Relaxed structures: CsTlCu2Br3Cl

Biaxial strain was applied to CsTlCu2Br3Cl in the (001) plane. Positive strain is tensile. Indices refer to the conventional cell of the ordered crystal (P1). The atoms and the rest of the lattice relaxed, so that the only stress is the imposed one.

CsTlCu2Br3Cl (P1), -2.4% biaxial strain in the (001) plane, relaxed in r2SCAN (doubtful: two programs disagree under PBEsol):
8
Lattice="1.7879 -6.644 -0.0744 2.6246 2.8844 6.1293 -6.5884 0.0136 0.0564" pbc="T T T"
Cl -3.24 -0.921 0.056
Cu -1.812 -3.947 1.022
Br -3.236 -4.742 2.578
Tl -4.093 -1.529 2.979
Br -0.772 -1.486 3.585
Cu -0.5 0.098 5.173
Cs -2.161 -3.725 6.07
Br 2.729 -0.596 6.066

CsTlCu2Br3Cl (P1), -2.4% biaxial strain in the (001) plane, relaxed in PBEsol (doubtful: two programs disagree under PBEsol):
8
Lattice="1.7356 -6.5543 0.0146 2.6105 2.7805 6.0976 -6.4433 0.0003 0.0151" pbc="T T T"
Cl -3.162 -0.932 0.063
Cu -1.803 -3.892 1.084
Br -3.213 -4.699 2.623
Tl -3.961 -1.511 2.953
Br -0.717 -1.563 3.578
Cu -0.409 -0.011 5.171
Br 2.677 -0.64 6.049
Cs -2.071 -3.731 6.06

CsTlCu2Br3Cl (P1), -1.2% biaxial strain in the (001) plane, relaxed in r2SCAN (doubtful: two programs disagree under PBEsol):
8
Lattice="1.8092 -6.7205 -0.0752 2.6685 2.9203 6.0409 -6.6692 0.0134 0.0444" pbc="T T T"
Cl -3.283 -0.919 0.031
Cu -1.817 -3.984 0.984
Br -3.264 -4.789 2.514
Tl -4.155 -1.586 2.931
Br -0.778 -1.496 3.536
Cu -0.512 0.117 5.095
Cs -2.189 -3.781 5.979
Br 2.802 -0.595 5.999

CsTlCu2Br3Cl (P1), -1.2% biaxial strain in the (001) plane, relaxed in PBEsol (doubtful: two programs disagree under PBEsol):
8
Lattice="1.7563 -6.6297 0.0068 2.6457 2.8226 5.9951 -6.5224 0 0.0107" pbc="T T T"
Cl -3.208 -0.927 0.039
Cu -1.801 -3.924 1.034
Br -3.236 -4.739 2.548
Tl -4.026 -1.566 2.907
Br -0.733 -1.569 3.52
Cu -0.451 0.018 5.079
Cs -2.11 -3.789 5.961
Br 2.761 -0.636 5.974

CsTlCu2Br3Cl (P1), +1.2% biaxial strain in the (001) plane, relaxed in r2SCAN:
8
Lattice="1.8538 -6.8889 -0.0531 2.7578 2.9731 5.867 -6.8312 0.0138 0.0218" pbc="T T T"
Br 0.178 -3.58 -0.009
Cs -0.04 -0.014 0.004
Cu -1.821 -4.053 0.921
Br -3.312 -4.881 2.399
Tl -4.288 -1.744 2.831
Br -0.764 -1.557 3.477
Cu -0.514 0.13 4.953
Cl -0.623 2.049 5.86

CsTlCu2Br3Cl (P1), +1.2% biaxial strain in the (001) plane, relaxed in PBEsol:
8
Lattice="1.7996 -6.796 0.0169 2.7284 2.8877 5.8098 -6.6809 0.0003 -0.0083" pbc="T T T"
Br 0.178 -3.528 0.016
Cu -1.8 -3.986 0.96
Br -3.282 -4.818 2.42
Tl -4.156 -1.717 2.807
Br -0.735 -1.618 3.441
Cu -0.479 0.045 4.921
Cl -0.574 1.957 5.802
Cs 2.701 2.874 5.803

CsTlCu2Br3Cl (P1), +2.4% biaxial strain in the (001) plane, relaxed in r2SCAN (doubtful: two programs disagree under PBEsol):
8
Lattice="1.8757 -6.9704 -0.0371 2.8035 2.996 5.7862 -6.9121 0.0138 0.0078" pbc="T T T"
Br 0.195 -3.611 0.002
Cs -0.054 -0.021 0.017
Cu -1.822 -4.083 0.895
Br -3.336 -4.923 2.344
Tl -4.375 -1.831 2.782
Br -0.753 -1.585 3.452
Cu -0.507 0.134 4.891
Cl -0.617 2.065 5.771

CsTlCu2Br3Cl (P1), +2.4% biaxial strain in the (001) plane, relaxed in PBEsol (doubtful: two programs disagree under PBEsol):
8
Lattice="1.821 -6.8766 0.0342 2.7709 2.9101 5.7272 -6.7601 0.0003 -0.0201" pbc="T T T"
Br 0.199 -3.562 0.034
Cs -0.04 -0.027 0.004
Cu -1.802 -4.017 0.934
Br -3.309 -4.856 2.365
Tl -4.237 -1.795 2.763
Br -0.731 -1.646 3.415
Cu -0.48 0.048 4.857
Cl -0.57 1.973 5.711

CsTlCu2Br3Cl (P1), +2.4% biaxial strain in the (001) plane, other dimensions held, relaxed in r2SCAN:
8
Lattice="1.8758 -6.9707 -0.0687 2.7787 3.0186 5.9484 -6.9122 0.014 0.0352" pbc="T T T"
Br 0.148 -3.635 -0.031
Cl -3.409 -0.99 0.024
Cs -0.034 -0.024 0.001
Cu -1.849 -4.085 0.918
Br -3.361 -4.881 2.396
Tl -4.33 -1.748 2.882
Br -0.772 -1.555 3.546
Cu -0.53 0.124 5.035

CsTlCu2Br3Cl (P1), +2.4% biaxial strain in the (001) plane, other dimensions held, relaxed in PBEsol:
8
Lattice="1.821 -6.8766 0.0027 2.753 2.9324 5.9008 -6.7601 0.0003 0.0004" pbc="T T T"
Cl -3.333 -0.996 0.028
Cu -1.826 -4.018 0.952
Br -3.324 -4.817 2.415
Tl -4.195 -1.727 2.862
Br -0.741 -1.614 3.518
Cu -0.494 0.039 5.01
Br 2.903 -0.648 5.891
Cs 2.73 2.911 5.89
